Relaxed structures: Ba2TiMoO6

In Ba2TiMoO6, every Ba atom was replaced by Ca, Sr or Pb. Each began in the structure of Ba2TiMoO6, and the atoms and the lattice relaxed within its symmetry.

Ba2TiMoO6 (P4/mmm), relaxed in PBEsol (Quantum ESPRESSO):
{"group": "P4/mmm", "cell": {"a": 3.978, "c": 8.033}, "sites": [["Ba", "2h", 0.5, 0.5, 0.2567], ["Mo", "1a", 0, 0, 0], ["O", "2e", 0, 0.5, 0.5], ["O", "2f", 0, 0.5, 0], ["O", "2g", 0, 0, 0.2521], ["Ti", "1b", 0, 0, 0.5]]}

Sr2TiMoO6 (P4/mmm), unstable to distortion according to a learned potential, relaxed in PBEsol (Quantum ESPRESSO):
{"group": "P4/mmm", "cell": {"a": 3.904, "c": 7.889}, "sites": [["Mo", "1a", 0, 0, 0], ["O", "2e", 0, 0.5, 0.5], ["O", "2f", 0, 0.5, 0], ["O", "2g", 0, 0, 0.2533], ["Sr", "2h", 0.5, 0.5, 0.2614], ["Ti", "1b", 0, 0, 0.5]]}

Pb2TiMoO6 (P4/mmm), held on the lattice of Ba2TiMoO6, relaxed in PBEsol (Quantum ESPRESSO):
{"group": "P4/mmm", "cell": {"a": 3.978, "c": 8.033}, "sites": [["Mo", "1a", 0, 0, 0], ["O", "2e", 0, 0.5, 0.5], ["O", "2f", 0, 0.5, 0], ["O", "2g", 0, 0, 0.254], ["Pb", "2h", 0.5, 0.5, 0.2646], ["Ti", "1b", 0, 0, 0.5]]}
